Relaxed structures: Cu2SnS3

Films of Cu2SnS3 with (010) faces were cut to different thicknesses. Each has the bulk's composition, and bare surfaces. Indices refer to the conventional cell of the ordered crystal (Fdd2). On the cubic axes of the simpler crystal in which Cu and Sn aren't told apart, (010) is of the type {110}. The in-plane lattice was held at the bulk's, and all atoms relaxed.

Cu2SnS3 (Fdd2), relaxed in r2SCAN:
{"group": "Fdd2", "cell": {"a": 7.662, "b": 23.006, "c": 10.878}, "sites": [["Cu", "8a", 0, 0, 0.0015], ["Cu", "8a", 0, 0, 0.5061], ["Cu", "16b", 0.0063, 0.3335, 0.0085], ["S", "16b", 0.0021, 0.2451, 0.6384], ["S", "16b", 0.0107, 0.4204, 0.6329], ["S", "16b", 0.0157, 0.0831, 0.6218], ["Sn", "16b", 0.0166, 0.1711, 0.0065]]}

Cu2SnS3 (Fdd2), relaxed in PBEsol:
{"group": "Fdd2", "cell": {"a": 7.603, "b": 22.823, "c": 10.802}, "sites": [["Cu", "8a", 0, 0, 0.0012], ["Cu", "8a", 0, 0, 0.5061], ["Cu", "16b", 0.0066, 0.3336, 0.0083], ["S", "16b", 0.0022, 0.2439, 0.6399], ["S", "16b", 0.0138, 0.4215, 0.633], ["S", "16b", 0.0187, 0.083, 0.6202], ["Sn", "16b", 0.0169, 0.1712, 0.0068]]}

The (010) surface of Cu2SnS3 (Fdd2), 5.7 Å film, relaxed in r2SCAN:
12
Lattice="6.654 0.0027 0 -2.2426 6.2647 0 0 0 16.8155" pbc="T T F"
S 5.541 0.909 6.332
S 0.977 3.876 6.332
Cu -0.974 3.029 7.033
Sn 1.296 6.117 7.054
S 4.154 4.105 8.331
Cu 6.351 0.216 8.408
Cu 1.902 3.347 8.408
S 1.949 0.972 8.485
Sn -0.91 2.984 9.761
Cu 1.232 6.162 9.783
S 5.426 0.745 10.484
S 1.093 4.04 10.484

The (010) surface of Cu2SnS3 (Fdd2), 5.7 Å film, relaxed in PBEsol:
12
Lattice="6.6045 0 0 -2.2285 6.2172 0 0 0 16.8155" pbc="T T F"
S 5.523 0.911 6.334
S 0.965 3.819 6.334
Cu -0.975 3.011 7.03
Sn 1.308 6.052 7.107
S 4.1 4.087 8.299
Cu 6.288 0.223 8.408
Cu 1.871 3.331 8.408
S 1.912 0.979 8.517
Sn -0.88 2.944 9.708
Cu 1.213 6.119 9.786
S 5.382 0.711 10.481
S 1.107 4.02 10.481

The (010) surface of Cu2SnS3 (Fdd2), 11.4 Å film, relaxed in r2SCAN:
24
Lattice="6.654 0.0027 0 -2.2426 6.2647 0 0 0 22.5221" pbc="T T F"
S 5.598 0.92 6.302
S 1.019 3.877 6.343
Cu -0.895 3.001 7.01
Sn 1.373 6.117 7.052
Cu 2.094 3.211 8.246
Cu 6.446 0.11 8.271
S 4.241 4.055 8.292
S 1.999 0.91 8.471
Sn 5.345 3.122 10.217
S 1.018 4.057 10.206
Cu 3.229 0.139 10.257
S 5.467 0.718 10.3
S 2.14 0.716 12.222
Cu 6.556 0.14 12.265
Sn 2.018 3.121 12.305
S 4.345 4.059 12.316
S 5.326 0.912 14.052
S 0.914 4.054 14.23
Cu 3.119 0.109 14.251
Cu 5.421 3.212 14.276
Cu 2.432 3.002 15.512
Sn -1.954 6.116 15.47
S 2.271 0.919 16.22
S 4.346 3.879 16.179

The (010) surface of Cu2SnS3 (Fdd2), 11.4 Å film, relaxed in PBEsol:
24
Lattice="6.6045 0 0 -2.2285 6.2172 0 0 0 22.5221" pbc="T T F"
S 5.575 0.913 6.341
S 1.001 3.833 6.373
Cu -0.892 2.974 7.065
Sn 1.384 6.053 7.154
Cu 6.395 0.114 8.306
Cu 2.066 3.206 8.278
S 4.189 4.036 8.288
S 1.959 0.926 8.515
Cu 3.219 0.133 10.244
Sn 5.296 3.089 10.22
S 1.017 4.04 10.19
S 5.437 0.674 10.319
S 2.135 0.675 12.203
Cu 6.521 0.133 12.278
Sn 1.994 3.089 12.302
S 4.319 4.04 12.332
S 5.261 0.926 14.007
Cu 3.093 0.114 14.216
Cu 5.368 3.206 14.244
S 0.887 4.036 14.234
Sn -1.918 6.053 15.368
Cu 2.41 2.974 15.457
S 4.303 3.833 16.149
S 2.273 0.913 16.181

The (010) surface of Cu2SnS3 (Fdd2), 17.1 Å film, relaxed in r2SCAN:
36
Lattice="6.654 0.0027 0 -2.2426 6.2647 0 0 0 28.2287" pbc="T T F"
S 5.603 0.924 6.267
S 1.043 3.866 6.336
Cu -0.879 2.999 6.994
Sn 1.395 6.106 7.041
Cu 6.443 0.091 8.228
Cu 2.106 3.188 8.242
S 4.251 4.042 8.279
S 2.002 0.891 8.443
Cu 3.238 0.12 10.219
Sn 5.368 3.115 10.2
S 1.043 4.038 10.206
S 5.473 0.709 10.263
Cu 6.589 0.123 12.178
S 2.159 0.685 12.191
Sn 2.037 3.084 12.31
S 4.356 4.063 12.296
S 5.388 0.877 13.99
Cu 3.242 0.061 14.114
Cu 5.49 3.165 14.114
S 0.955 4.03 14.238
Sn -0.01 0.175 15.919
S 4.262 3.929 15.932
S 2.29 0.87 16.038
Cu 2.07 3.155 16.051
Cu 3.185 0.045 18.01
S 5.411 0.792 18.023
Sn -1.158 3.294 18.028
S 1.143 4.007 17.966
S 2.043 0.949 19.786
Cu 6.57 0.078 19.986
Cu 2.051 3.302 20.001
S 4.247 4.036 19.95
Cu -0.914 2.949 21.234
Sn 1.34 6.027 21.187
S 5.573 0.851 21.893
S 0.984 3.812 21.962

The (010) surface of Cu2SnS3 (Fdd2), 17.1 Å film, relaxed in PBEsol:
36
Lattice="6.6045 0 0 -2.2285 6.2172 0 0 0 28.2287" pbc="T T F"
S 5.578 0.921 6.333
S 1.024 3.824 6.391
Cu -0.88 2.978 7.066
Sn 1.398 6.05 7.16
Cu 6.402 0.101 8.288
Cu 2.078 3.188 8.301
S 4.199 4.029 8.289
S 1.961 0.913 8.515
Cu 3.221 0.116 10.237
Sn 5.322 3.09 10.221
S 1.049 4.025 10.216
S 5.437 0.671 10.297
Cu 6.552 0.117 12.192
S 2.154 0.645 12.204
Sn 2.025 3.056 12.328
S 4.341 4.049 12.334
S 5.34 0.876 13.963
Cu 3.226 0.054 14.114
Cu 5.452 3.136 14.114
S 0.937 4.004 14.266
Sn -0.006 0.171 15.901
S 4.217 3.873 15.895
S 2.308 0.863 16.024
Cu 2.06 3.118 16.036
S 1.163 3.981 17.931
Cu 3.166 0.037 17.992
S 5.357 0.763 18.013
Sn -1.154 3.273 18.008
S 1.991 0.954 19.713
Cu 6.493 0.077 19.928
Cu 2.025 3.265 19.941
S 4.188 4.014 19.94
Sn 1.341 5.969 21.068
Cu -0.913 2.932 21.163
S 5.538 0.854 21.838
S 0.975 3.764 21.896
